Relaxed structures: W2MoGe3Si3

In W2MoGe3Si3, one Si atom in 12 (next to 1 Ge, 4 Mo, 4 Si and 1 W) was replaced by Al, Zn or Ga. All runs used one cell of 36 atoms, in which the atoms and the lattice relaxed.

W2MoGe3Si3 (Fmm2), relaxed in r2SCAN:
{"group": "Fmm2", "cell": {"a": 4.616, "b": 4.618, "c": 24.021}, "sites": [["Ge", "4a", 0, 0, 0.1132], ["Ge", "4a", 0, 0, 0.5515], ["Ge", "4a", 0, 0, 0.7797], ["Mo", "4a", 0, 0, 0.9968], ["Si", "4a", 0, 0, 0.2219], ["Si", "4a", 0, 0, 0.4431], ["Si", "4a", 0, 0, 0.8891], ["W", "4a", 0, 0, 0.3354], ["W", "4a", 0, 0, 0.6691]]}

W2MoGe3Si3 (started in Fmm2), relaxed in PBEsol (doubtful: it relaxed to a cell whose proportions differ from the given one's by over 8%):
{"group": "Cm", "cell": {"a": 4.596, "b": 4.596, "c": 12.237, "beta": 100.81}, "sites": [["Ge", "2a", 0.2205, 0, 0.441], ["Ge", "2a", 0.3872, 0.5, 0.7743], ["Ge", "2a", 0.4482, 0, 0.8965], ["Mo", "2a", 0.0032, 0, 0.0062], ["Si", "2a", 0.0569, 0.5, 0.1137], ["Si", "2a", 0.1106, 0, 0.2213], ["Si", "2a", 0.2779, 0.5, 0.5559], ["W", "2a", 0.1645, 0.5, 0.3291], ["W", "2a", 0.331, 0, 0.662]]}

W2MoGe3Si3 (Fmm2), relaxed in HSE06:
{"group": "Fmm2", "cell": {"a": 4.603, "b": 4.604, "c": 23.97}, "sites": [["Ge", "4a", 0, 0, 0.113], ["Ge", "4a", 0, 0, 0.5515], ["Ge", "4a", 0, 0, 0.7797], ["Mo", "4a", 0, 0, 0.9969], ["Si", "4a", 0, 0, 0.2218], ["Si", "4a", 0, 0, 0.4434], ["Si", "4a", 0, 0, 0.889], ["W", "4a", 0, 0, 0.3354], ["W", "4a", 0, 0, 0.6689]]}

Al substituting for Si (next to 1 Ge, 4 Mo, 4 Si and 1 W) in W2MoGe3Si3 (Fmm2), 1 in 12, relaxed in r2SCAN:
36
Lattice="-0.0009 -6.5301 -0.0003 6.5301 0.0009 0.0003 -1.6321 -1.6321 12.0549" pbc="T T T"
Mo 0.023 -3.242 0.052
Mo 3.242 -3.241 0.052
Mo 0.023 -0.023 0.052
Mo 3.242 -0.022 0.052
Si 1.632 -4.897 1.368
Al 4.897 -4.897 1.387
Si 1.633 -1.632 1.376
Si 4.898 -1.631 1.368
Si -0.007 -6.524 2.671
Si 3.269 -6.524 2.672
Si -0.006 -3.271 2.672
Si 3.27 -3.27 2.672
W 1.633 -4.898 3.976
W 4.896 -4.897 4.012
W 1.633 -1.632 3.97
W 4.897 -1.631 3.976
Ge 0 -6.53 5.314
Ge 3.264 -6.53 5.317
Ge 0 -3.264 5.314
Ge 3.264 -3.263 5.314
Si 1.631 -4.896 6.704
Si 4.898 -4.896 6.704
Si 1.631 -1.633 6.706
Si 4.898 -1.633 6.704
W 0 -6.531 7.972
W 3.263 -6.53 7.985
W 0.001 -3.264 7.972
W 3.264 -3.263 7.972
Ge 1.634 -4.899 9.33
Ge 4.896 -4.898 9.329
Ge 1.635 -1.63 9.331
Ge 4.896 -1.629 9.33
Ge 0 -6.529 10.802
Ge 3.265 -6.529 10.847
Ge 0 -3.265 10.799
Ge 3.265 -3.264 10.803

Al substituting for Si (next to 1 Ge, 4 Mo, 4 Si and 1 W) in W2MoGe3Si3 (Fmm2), 1 in 12, relaxed in PBEsol (doubtful: it relaxed to a cell whose proportions differ from the given one's by over 8%):
36
Lattice="-0.0007 -6.5031 -0.0005 6.5031 0.0007 0.0005 -1.6251 -1.6251 12.0546" pbc="T T T"
Mo 0.023 -3.228 0.05
Mo 3.228 -3.228 0.05
Mo 0.023 -0.023 0.05
Mo 3.229 -0.023 0.051
Si 1.626 -4.877 1.365
Al 4.877 -4.877 1.384
Si 1.626 -1.625 1.373
Si 4.878 -1.625 1.365
Si -0.005 -6.499 2.668
Si 3.255 -6.499 2.669
Si -0.005 -3.256 2.669
Si 3.256 -3.256 2.669
W 1.626 -4.878 3.975
W 4.876 -4.877 4.01
W 1.626 -1.625 3.97
W 4.877 -1.624 3.975
Ge 0 -6.503 5.317
Ge 3.251 -6.503 5.32
Ge 0.001 -3.251 5.317
Ge 3.251 -3.25 5.318
Si 1.624 -4.876 6.702
Si 4.878 -4.876 6.703
Si 1.625 -1.626 6.705
Si 4.878 -1.626 6.703
W 0.001 -6.504 7.975
W 3.25 -6.503 7.987
W 0.001 -3.25 7.975
W 3.251 -3.25 7.975
Ge 1.628 -4.879 9.337
Ge 4.875 -4.878 9.337
Ge 1.628 -1.623 9.338
Ge 4.876 -1.622 9.337
Ge 0 -6.502 10.798
Ge 3.252 -6.502 10.843
Ge 0 -3.251 10.793
Ge 3.252 -3.251 10.799

Al substituting for Si (next to 1 Ge, 4 Mo, 4 Si and 1 W) in W2MoGe3Si3 (Fmm2), 1 in 12, relaxed in HSE06:
36
Lattice="-0.0005 -6.5098 -0.0001 6.5098 0.0005 0.0001 -1.6274 -1.6274 12.034" pbc="T T T"
Mo 0.022 -3.232 0.048
Mo 3.232 -3.232 0.048
Mo 0.022 -0.022 0.048
Mo 3.233 -0.022 0.048
Si 1.627 -4.882 1.357
Al 4.882 -4.882 1.379
Si 1.628 -1.627 1.365
Si 4.882 -1.627 1.357
Si -0.006 -6.504 2.668
Si 3.26 -6.504 2.668
Si -0.006 -3.26 2.668
Si 3.26 -3.26 2.668
W 1.628 -4.883 3.968
W 4.881 -4.883 4.003
W 1.628 -1.627 3.96
W 4.882 -1.626 3.968
Ge 0 -6.51 5.304
Ge 3.254 -6.51 5.307
Ge 0 -3.255 5.304
Ge 3.254 -3.254 5.304
Si 1.626 -4.881 6.694
Si 4.883 -4.881 6.694
Si 1.626 -1.628 6.696
Si 4.883 -1.628 6.694
W 0 -6.511 7.961
W 3.254 -6.51 7.975
W 0.001 -3.254 7.961
W 3.254 -3.254 7.961
Ge 1.629 -4.884 9.32
Ge 4.88 -4.884 9.32
Ge 1.629 -1.625 9.321
Ge 4.881 -1.625 9.32
Ge 0 -6.51 10.785
Ge 3.255 -6.509 10.83
Ge 0 -3.255 10.783
Ge 3.255 -3.255 10.785

Zn substituting for Si (next to 1 Ge, 4 Mo, 4 Si and 1 W) in W2MoGe3Si3 (Fmm2), 1 in 12, relaxed in r2SCAN:
36
Lattice="-0.0005 -6.524 0.0001 6.524 0.0005 -0.0001 -1.6313 -1.6313 12.0762" pbc="T T T"
Mo 0.036 -3.225 0.046
Mo 3.225 -3.225 0.046
Mo 0.037 -0.037 0.046
Mo 3.225 -0.036 0.045
Si 1.631 -4.893 1.366
Zn 4.893 -4.893 1.408
Si 1.631 -1.631 1.381
Si 4.893 -1.63 1.366
Si -0.019 -6.506 2.665
Si 3.28 -6.506 2.666
Si -0.019 -3.28 2.666
Si 3.28 -3.28 2.665
W 1.631 -4.894 3.98
W 4.892 -4.894 4.042
W 1.632 -1.63 3.981
W 4.892 -1.63 3.98
Ge 0.003 -6.528 5.322
Ge 3.258 -6.527 5.325
Ge 0.003 -3.259 5.321
Ge 3.258 -3.258 5.322
Si 1.629 -4.891 6.717
Si 4.894 -4.891 6.713
Si 1.629 -1.633 6.72
Si 4.895 -1.633 6.717
W 0.001 -6.525 7.983
W 3.26 -6.525 7.996
W 0.001 -3.261 7.984
W 3.26 -3.261 7.983
Ge 4.886 -4.899 9.349
Ge 1.637 -4.9 9.35
Ge 1.637 -1.625 9.352
Ge 4.886 -1.624 9.35
Ge -0.001 -6.524 10.822
Ge -0.001 -3.262 10.804
Ge 3.262 -3.262 10.822
Ge 3.262 -6.524 10.917

Zn substituting for Si (next to 1 Ge, 4 Mo, 4 Si and 1 W) in W2MoGe3Si3 (Fmm2), 1 in 12, relaxed in PBEsol (doubtful: it relaxed to a cell whose proportions differ from the given one's by over 8%):
36
Lattice="-0.0005 -6.496 0.0001 6.496 0.0005 -0.0001 -1.6243 -1.6243 12.0745" pbc="T T T"
Mo 0.035 -3.213 0.045
Mo 3.212 -3.212 0.045
Mo 0.035 -0.035 0.045
Mo 3.213 -0.035 0.044
Si 1.624 -4.872 1.362
Zn 4.872 -4.872 1.403
Si 1.624 -1.624 1.379
Si 4.872 -1.624 1.362
Si -0.02 -6.476 2.661
Si 3.267 -6.476 2.661
Si -0.02 -3.268 2.661
Si 3.268 -3.268 2.661
W 1.624 -4.873 3.978
W 4.871 -4.873 4.039
W 1.625 -1.623 3.98
W 4.871 -1.623 3.978
Ge 0.003 -6.5 5.324
Ge 3.244 -6.499 5.327
Ge 0.003 -3.244 5.323
Ge 3.244 -3.244 5.324
Si 1.622 -4.87 6.715
Si 4.873 -4.87 6.713
Si 1.622 -1.626 6.718
Si 4.874 -1.625 6.715
W 0.001 -6.497 7.986
W 3.246 -6.497 7.998
W 0.001 -3.247 7.987
W 3.247 -3.247 7.986
Ge 1.63 -4.879 9.356
Ge 4.865 -4.879 9.355
Ge 1.631 -1.617 9.358
Ge 4.865 -1.617 9.356
Ge -0.001 -6.496 10.818
Ge 0 -3.248 10.798
Ge 3.248 -3.248 10.818
Ge 3.248 -6.496 10.913

Zn substituting for Si (next to 1 Ge, 4 Mo, 4 Si and 1 W) in W2MoGe3Si3 (Fmm2), 1 in 12, relaxed in HSE06:
36
Lattice="0 -6.5045 0.0002 6.5045 0 -0.0002 -1.6266 -1.6266 12.0596" pbc="T T T"
Mo 0.037 -3.215 0.041
Mo 3.215 -3.215 0.041
Mo 0.037 -0.037 0.041
Mo 3.215 -0.037 0.04
Si 1.626 -4.879 1.355
Zn 4.878 -4.878 1.399
Si 1.626 -1.626 1.367
Si 4.878 -1.626 1.355
Si -0.016 -6.488 2.662
Si 3.268 -6.488 2.663
Si -0.016 -3.268 2.663
Si 3.268 -3.268 2.662
W 1.627 -4.879 3.974
W 4.877 -4.879 4.038
W 1.627 -1.625 3.975
W 4.877 -1.625 3.974
Ge 0.003 -6.508 5.316
Ge 3.249 -6.508 5.319
Ge 0.003 -3.249 5.315
Ge 3.249 -3.249 5.316
Si 1.624 -4.877 6.711
Si 4.88 -4.876 6.707
Si 1.624 -1.628 6.714
Si 4.88 -1.628 6.711
W 0.001 -6.506 7.976
W 3.251 -6.506 7.99
W 0.001 -3.251 7.976
W 3.251 -3.251 7.975
Ge 1.632 -4.885 9.344
Ge 4.872 -4.885 9.343
Ge 1.632 -1.62 9.346
Ge 4.872 -1.62 9.343
Ge 0 -6.505 10.808
Ge 0 -3.253 10.79
Ge 3.252 -3.253 10.807
Ge 3.252 -6.505 10.899

Ga substituting for Si (next to 1 Ge, 4 Mo, 4 Si and 1 W) in W2MoGe3Si3 (Fmm2), 1 in 12, relaxed in r2SCAN:
36
Lattice="-0.0009 -6.5316 -0.0003 6.5316 0.0009 0.0003 -1.6325 -1.6325 12.0555" pbc="T T T"
Mo 0.024 -3.241 0.054
Mo 3.241 -3.241 0.054
Mo 0.024 -0.024 0.054
Mo 3.242 -0.024 0.053
Si 1.633 -4.898 1.366
Ga 4.898 -4.898 1.392
Si 1.633 -1.632 1.371
Si 4.899 -1.632 1.366
Si 0.001 -6.534 2.674
Si 3.262 -6.534 2.674
Si 0.002 -3.264 2.674
Si 3.263 -3.263 2.674
W 1.633 -4.899 3.971
W 4.898 -4.899 4.02
W 1.633 -1.632 3.974
W 4.898 -1.631 3.972
Ge 0 -6.531 5.315
Ge 3.266 -6.531 5.318
Ge 0 -3.266 5.315
Ge 3.266 -3.265 5.316
Si 1.631 -4.897 6.704
Si 4.899 -4.897 6.703
Si 1.632 -1.634 6.706
Si 4.899 -1.633 6.705
W 0.001 -6.532 7.972
W 3.264 -6.532 7.982
W 0.001 -3.264 7.972
W 3.264 -3.264 7.973
Ge 1.634 -4.899 9.329
Ge 4.897 -4.899 9.329
Ge 1.635 -1.631 9.331
Ge 4.898 -1.63 9.33
Ge 0 -6.531 10.805
Ge 3.266 -6.53 10.84
Ge 0 -3.265 10.795
Ge 3.266 -3.265 10.806

Ga substituting for Si (next to 1 Ge, 4 Mo, 4 Si and 1 W) in W2MoGe3Si3 (Fmm2), 1 in 12, relaxed in PBEsol (doubtful: it relaxed to a cell whose proportions differ from the given one's by over 8%):
36
Lattice="-0.0006 -6.5038 -0.0004 6.5038 0.0006 0.0004 -1.6253 -1.6253 12.0555" pbc="T T T"
Mo 0.024 -3.228 0.052
Mo 3.228 -3.228 0.052
Mo 0.024 -0.024 0.052
Mo 3.228 -0.023 0.052
Si 1.626 -4.877 1.363
Ga 4.878 -4.877 1.387
Si 1.626 -1.625 1.369
Si 4.878 -1.625 1.363
Si 0.001 -6.505 2.67
Si 3.25 -6.505 2.671
Si 0.001 -3.251 2.67
Si 3.25 -3.25 2.67
W 1.626 -4.878 3.97
W 4.877 -4.878 4.019
W 1.626 -1.625 3.974
W 4.877 -1.625 3.97
Ge 0 -6.503 5.319
Ge 3.252 -6.503 5.321
Ge 0 -3.251 5.318
Ge 3.252 -3.251 5.319
Si 1.625 -4.877 6.703
Si 4.878 -4.876 6.702
Si 1.625 -1.627 6.705
Si 4.879 -1.626 6.703
W 0.001 -6.505 7.976
W 3.251 -6.504 7.985
W 0.001 -3.25 7.976
W 3.251 -3.25 7.976
Ge 1.628 -4.879 9.337
Ge 4.876 -4.878 9.337
Ge 1.628 -1.623 9.339
Ge 4.877 -1.623 9.337
Ge 0 -6.503 10.802
Ge 3.252 -6.502 10.837
Ge 0 -3.251 10.79
Ge 3.252 -3.251 10.802

Ga substituting for Si (next to 1 Ge, 4 Mo, 4 Si and 1 W) in W2MoGe3Si3 (Fmm2), 1 in 12, relaxed in HSE06:
36
Lattice="-0.0007 -6.5115 -0.0001 6.5115 0.0007 0.0001 -1.6278 -1.6278 12.0357" pbc="T T T"
Mo 0.024 -3.231 0.049
Mo 3.231 -3.231 0.049
Mo 0.024 -0.024 0.049
Mo 3.232 -0.024 0.048
Si 1.628 -4.883 1.355
Ga 4.883 -4.883 1.384
Si 1.628 -1.627 1.359
Si 4.884 -1.627 1.355
Si 0.002 -6.514 2.67
Si 3.253 -6.514 2.671
Si 0.002 -3.253 2.671
Si 3.253 -3.253 2.67
W 1.628 -4.884 3.964
W 4.883 -4.884 4.013
W 1.628 -1.627 3.966
W 4.883 -1.627 3.964
Ge -0.001 -6.511 5.307
Ge 3.256 -6.51 5.309
Ge -0.001 -3.256 5.306
Ge 3.256 -3.256 5.307
Si 1.626 -4.882 6.695
Si 4.884 -4.882 6.694
Si 1.627 -1.629 6.697
Si 4.885 -1.628 6.695
W 0.001 -6.512 7.963
W 3.254 -6.512 7.973
W 0.001 -3.254 7.963
W 3.254 -3.254 7.963
Ge 1.629 -4.885 9.32
Ge 4.882 -4.884 9.32
Ge 1.629 -1.626 9.322
Ge 4.882 -1.626 9.321
Ge -0.001 -6.511 10.789
Ge 3.255 -6.511 10.824
Ge 0 -3.256 10.78
Ge 3.256 -3.255 10.789
